Cd2Hg3ZnTe6 (Cm)

The starting structure is that of CdTe (P6_3mc), with 1/2 of the Cd replaced by Hg and 1/6 of the Cd replaced by Zn in one ordered arrangement.

VASP relaxed the cell in LDA, with PBE PAW potentials (Zn, Cd, Te, Hg), a 450 eV cutoff, Gaussian smearing of 0.02 eV. That geometry also served for r2SCAN (VASP). A copy was also relaxed with the machine-learned potential MACE-MPA-0.

Computing times, on virtual CPUs of a shared server
Method | k-points | One run
LDA (VASP) | 4×4×4 | 3.1 min on 2 CPUs
r2SCAN (VASP) | 4×4×4 | 11 min on 6 CPUs
MACE-MPA-0 | n/a | under 1 s on 1 CPU
One run is the wall time to compute the 12-atom cell from scratch, at fixed geometry with those k-points, plus any analysis of its bands, orbitals and charges, which differs between methods.

Spin-orbit coupling is left out of the properties listed below, though the crystal holds Hg and Te.

Property | LDA | MACE-MPA-0 | r2SCAN
Band gap (eV) | 0.00 | n/a | 0.50
Formation energy (eV/atom) | −0.244 | −0.336 | n/a
Volume per atom (Å³) | 32.26 | 35.60 | n/a
Bulk modulus (GPa) | 47 | 35 | n/a
Shear modulus (GPa) | 16 | 14 | n/a
Debye temperature from elasticity (K) | 157 | 148 | n/a

It has no band gap in LDA.

At 0 K, LDA finds no imaginary vibration at the zone centre.

The crystal is monoclinic (Cm). Its primitive cell in fractional coordinates:
a, b, c = 7.777, 7.777, 7.392 Å; α, β, γ = 89.99°, 89.99°, 120.03°
Zn 0 0 0.999
Cd 0.6724 0.9996 0.5017
Cd 0.9996 0.6724 0.5017
Te 0.6671 0.3329 0.3781
Te 0.6845 0.0005 0.8782
Te 0.9986 0.9986 0.3522
Te 0.0005 0.6845 0.8782
Te 0.3329 0.6671 0.3781
Te 0.3168 0.3168 0.8807
Hg 0.6675 0.3337 0.9994
Hg 0.3337 0.6675 0.9994
Hg 0.3265 0.3265 0.5035

Zn has 4 Te at 2.61 Å; Cd has 4 Te at 2.77 to 2.79 Å; Hg has 4 Te at 2.78 to 2.81 Å.